Computed properties of ScSbGa2O6 (R3)

ScSbGa2O6 was derived from BiInO3 (R3c) by replacing Bi by Sb, then making a 2 + 2 superlattice of Sb and Sc (0001) planes (on the ordered crystal's own axes), then replacing In by Ga.

r2SCAN: meta-GGA DFT (VASP), gave the structure
HSE06: hybrid DFT (VASP), at the r2SCAN geometry
PBEsol: plane-wave DFT (VASP), relaxed for itself

Computing times, on virtual CPUs of a shared Intel Xeon server
Method | k-points | One run
r2SCAN (VASP) | 4×4×4 | 4.6 min on 2 CPUs
PBEsol (VASP) | 4×4×4 | 5.2 min on 1 CPU
revTPSS (VASP) | 4×4×4 | 6 min on 2 CPUs
HSE06 (VASP) | 3×3×3 | 25 min on 16 CPUs
One run is the wall time to compute the 20-atom cell from scratch, at fixed geometry with those k-points, plus any analysis of its bands, orbitals and charges, which differs between methods. Semilocal runs correct the energies, forces and stresses of HSE06 (VASP) for a coarse k-mesh, and a single run's time leaves them out.

Spin-orbit coupling is left out of the properties listed below, though the crystal holds Sb. The HSE06 k-mesh is coarse, which can put its gap about 0.05 eV off.

The crystal is trigonal (R3). Its primitive cell in extended XYZ format, in Å:
20
Lattice="5.3494 0 0 -2.6747 4.6327 0 0 3.0885 9.1193" pbc="T T T"
O 1.456 3.477 3.807
O -1.116 4.767 8.337
O -1.064 4.155 3.807
O 1.78 5.915 8.337
O 4.958 1.634 3.807
O 2.011 3.216 8.337
O 1.081 4.76 1.466
O -1.435 6.561 6.095
O 0.907 1.316 1.466
O 3.725 2.595 6.095
O 3.361 3.189 1.466
O 0.385 4.742 6.095
Ga 2.675 4.633 2.954
Ga 0 6.177 7.513
Ga 2.675 1.544 0.72
Ga 0 3.088 5.17
Sc 2.675 4.633 0.035
Sc 0 3.088 2.312
Sb 2.675 1.544 4.532
Sb 2.675 4.633 6.798

At 0 K, the machine-learned potential MACE-MPA-0 finds a vibration that is very soft or unstable.

Band gap (eV): r2SCAN gives 2.85, HSE06 gives 3.66, PBEsol gives 2.43
Formation energy (eV/atom): r2SCAN gives −2.251, PBEsol gives −2.136
Volume per atom (Å³): r2SCAN gives 11.30, PBEsol gives 11.21
Harmonic-mean electron mass (m_e): r2SCAN gives 0.902, PBEsol gives 0.818

In r2SCAN the gap is indirect; the valence edge is mainly O p and Sb s.